Monoclinic Mn3Co2Pt3Ni4 from first principles

The starting structure is that of NiPt (P4/mmm), with 1/2 of the Pt replaced by Mn and 1/3 of the Ni replaced by Co in one ordered arrangement.

VASP relaxed the cell in PBEsol, with PBE PAW potentials (Mn_pv, Co, Ni, Pt), a 500 eV cutoff, Gaussian smearing of 0.1 eV. That geometry also served for r2SCAN (VASP). A copy was also relaxed with the machine-learned potential PET-OMat-S.

Computing times, on virtual CPUs of a shared Intel Xeon server
Method | k-points | One run
PBEsol (VASP) | 7×12×3 | 4.5 min on 16 CPUs
r2SCAN (VASP) | 7×12×3 | 11 min on 16 CPUs
PET-OMat-S | n/a | under 1 s on 1 CPU
One run is the wall time to compute the 12-atom cell from scratch, at fixed geometry with those k-points, plus any analysis of its bands, orbitals and charges, which differs between methods.

The formation energy's elemental references include antiferromagnetic fcc Mn. The density of states is a broadened average over interpolated bands, and can be 20% or more from the value at the Fermi level itself. The spins were started parallel, and another order may lie lower.

Formation energy (eV/atom): PBEsol gives −0.055, PET-OMat-S gives −0.121
Spin moment per atom (μB): PBEsol gives 1.27, r2SCAN gives 1.56
Volume per atom (Å³): PBEsol gives 12.16, PET-OMat-S gives 12.75
Bulk modulus (GPa): PET-OMat-S gives 188
Density of states within 0.4 eV of E_F (states/eV per atom): PBEsol gives 1.26, r2SCAN gives 0.77

It has no band gap in PBEsol, and the states at the Fermi level are mainly Ni d, Co d and Mn d.

At 0 K, PET-OMat-S finds no imaginary vibration at the zone centre.

The crystal is monoclinic (P2/m). Its primitive cell in POSCAR format:
Mn3Co2Pt3Ni4
1.0
4.3755 0 -0.0001
0 2.663 0
-0.4315 0 12.5223
Mn Co Ni Pt
3 2 4 3
Direct
0.34 0 0.8354
0.66 0 0.1646
0 0 0.5
0.5 0.5 0
0.5 0.5 0.5
0.837 0.5 0.8334
0.163 0.5 0.1666
0.8321 0.5 0.3325
0.1679 0.5 0.6675
0.6675 0 0.6661
0 0 0
0.3325 0 0.3339